Zn5CdS2Se4 (R3)

Zn5CdS2Se4 was modelled from Cd3SSe2 (R3; itself made from CdSe by substitution) by replacing 83.3% of the Cd by Zn in an ordered pattern.

r2SCAN: meta-GGA DFT (VASP), gave the structure
PBEsol: plane-wave DFT (VASP), relaxed for itself
MACE-MPA-0: machine-learned potential, relaxed for itself

Computing times, on virtual CPUs of a shared server
Method | k-points | One run
r2SCAN (VASP) | 5×5×5 | not given
r2SCAN (GPAW) | 5×5×5 | 8.1 min on 8 CPUs
PBEsol (VASP) | 5×5×5 | not given
MACE-MPA-0 | n/a | under 1 s on 1 CPU
One run is the wall time to compute the 12-atom cell from scratch, at fixed geometry with those k-points, plus any analysis of its bands, orbitals and charges, which differs between methods.

The formation energy's elemental references include the S8 molecule.

Property | r2SCAN | PBEsol | MACE-MPA-0
Band gap (eV) | 1.76 | 1.16 | n/a
Formation energy (eV/atom) | −0.845 | −0.669 | −0.712
Volume per atom (Å³) | 22.58 | 22.20 | 23.52
Bulk modulus (GPa) | n/a | n/a | 56
Harmonic-mean electron mass (m_e) | 0.147 | 0.112 | n/a
Harmonic-mean hole mass (m_e) | 0.36 | 0.29 | n/a

In r2SCAN the gap is direct; the valence edge is mainly Se p. The force field Stillinger-Weber disagrees on the bulk modulus, giving 77 GPa.

At 0 K, MACE-MPA-0 finds no imaginary vibration at the zone centre. Its r2SCAN energy of mixing from Cd3SSe2 and Zn3SSe2 in the R3 structure is +15 meV/atom.

The crystal is trigonal (R3). Its primitive cell in extended XYZ format, in Å:
12
Lattice="0 3.9855 -6.5666 3.4516 -1.9928 -6.5666 -3.4516 -1.9928 -6.5666" pbc="T T T"
S 0 0 -19.036
S 0 0 -12.331
Se -1.032 1.969 -8.979
Se 0 0 -5.704
Se -1.189 -1.878 -8.979
Se 2.221 -0.091 -8.979
Cd 0 0 -16.513
Zn -1.164 1.948 -13.089
Zn 0 0 -3.256
Zn -1.105 -1.982 -13.089
Zn 0 0 -9.963
Zn 2.269 0.034 -13.089